Relaxed structures: BaMn2P2

The outermost plane of P on both faces of a (101) film of BaMn2P2 was replaced by As or Sb. The film has 10 atoms in its cell. They relaxed, at the in-plane lattice that an earlier step gave it.

A (101) film of BaMn2P2, about 7 Å thick, spin-polarized, relaxed in PBEsol (Quantum ESPRESSO):
10
Lattice="3.7639 0 0 -1.8819 6.5944 0 0 0 19.1106" pbc="T T F"
P 1.882 1.247 6.535
Mn 0 2.326 6.991
Ba 1.882 5.559 7.685
Mn 1.882 1.991 8.69
P 0 3.175 9.082
P 1.882 0.197 10.029
Mn 0 1.381 10.421
Ba 1.882 4.408 11.426
Mn 1.882 1.046 12.119
P 0 2.125 12.576

A (101) film of BaMn2P2, about 7 Å thick, with As for the outermost P, spin-polarized, relaxed in PBEsol (Quantum ESPRESSO):
10
Lattice="3.7639 0 0 -1.8819 6.5944 0 0 0 19.0585" pbc="T T F"
As 1.882 1.216 6.33
Mn 0 2.407 6.973
Ba 1.882 5.54 7.662
Mn 1.882 2.008 8.657
P 0 3.176 9.1
P 1.882 0.196 9.959
Mn 0 1.364 10.402
Ba 1.882 4.427 11.397
Mn 1.882 0.965 12.085
As 0 2.156 12.729

A (101) film of BaMn2P2, about 7 Å thick, with Sb for the outermost P, spin-polarized, relaxed in PBEsol (Quantum ESPRESSO):
10
Lattice="3.7639 0 0 -1.8819 6.5944 0 0 0 19.0585" pbc="T T F"
Sb 1.882 1.263 6.005
Mn 0 2.586 6.995
Ba 1.882 5.521 7.65
Mn 1.882 2.038 8.638
P 0 3.177 9.178
P 1.882 0.195 9.88
Mn 0 1.334 10.421
Ba 1.882 4.446 11.409
Mn 1.882 0.786 12.063
Sb 0 2.11 13.053
